Relaxed structures: InAsS4

Biaxial strain was applied to a sheet of InAsS4 in its plane. Positive strain is tensile. Only the atoms relaxed in the strained cells.

A sheet of InAsS4, relaxed in PBE (GPAW):
6
Lattice="3.5498 0 0 0 6.2961 0 0 0 15.9346" pbc="T T F"
S 1.775 1.233 6.522
S 0 4.074 6.517
In 0 0 7.967
As 1.775 3.148 7.967
S 0 2.222 9.418
S 1.775 5.063 9.413

A sheet of InAsS4, relaxed in revPBE (SIESTA):
6
Lattice="3.6194 0 0 0 6.3899 0 0 0 15.9346" pbc="T T F"
S 1.81 1.236 6.502
S 0 4.143 6.494
In 0 0 7.967
As 1.81 3.195 7.967
S 0 2.247 9.441
S 1.81 5.154 9.432

A sheet of InAsS4, +1% biaxial strain in its plane, relaxed in PBE (GPAW):
6
Lattice="3.5852 0 0 0 6.3595 0 0 0 15.9346" pbc="T T F"
S 1.793 1.25 6.538
S 0 4.108 6.525
In 0 0 7.967
As 1.793 3.18 7.967
S 0 2.251 9.41
S 1.793 5.11 9.396

A sheet of InAsS4, +1% biaxial strain in its plane, relaxed in revPBE (SIESTA):
6
Lattice="3.6553 0 0 0 6.4533 0 0 0 15.9346" pbc="T T F"
S 1.828 1.252 6.518
S 0 4.177 6.502
In 0 0 7.967
As 1.828 3.227 7.967
S 0 2.276 9.433
S 1.828 5.202 9.416

A sheet of InAsS4, +2% biaxial strain in its plane, relaxed in PBE (GPAW):
6
Lattice="3.6207 0 0 0 6.4225 0 0 0 15.9346" pbc="T T F"
S 0 4.142 6.532
S 1.81 1.265 6.555
In 0 0 7.967
As 1.81 3.211 7.967
S 0 2.281 9.402
S 1.81 5.158 9.379

A sheet of InAsS4, +2% biaxial strain in its plane, relaxed in revPBE (SIESTA):
6
Lattice="3.6915 0 0 0 6.5172 0 0 0 15.9346" pbc="T T F"
S 1.846 1.267 6.535
S 0 4.211 6.509
In 0 0 7.967
As 1.846 3.259 7.967
S 0 2.306 9.425
S 1.846 5.251 9.4

A sheet of InAsS4, +4% biaxial strain in its plane, relaxed in PBE (GPAW):
6
Lattice="3.6917 0 0 0 6.5484 0 0 0 15.9346" pbc="T T F"
S 0 4.206 6.549
S 1.846 1.292 6.592
In 0 0 7.967
As 1.846 3.274 7.967
S 1.846 5.256 9.343
S 0 2.343 9.386

A sheet of InAsS4, +4% biaxial strain in its plane, relaxed in revPBE (SIESTA):
6
Lattice="3.7639 0 0 0 6.645 0 0 0 15.9346" pbc="T T F"
S 0 4.277 6.524
S 1.882 1.294 6.57
In 0 0 7.967
As 1.882 3.323 7.967
S 0 2.368 9.41
S 1.882 5.351 9.365
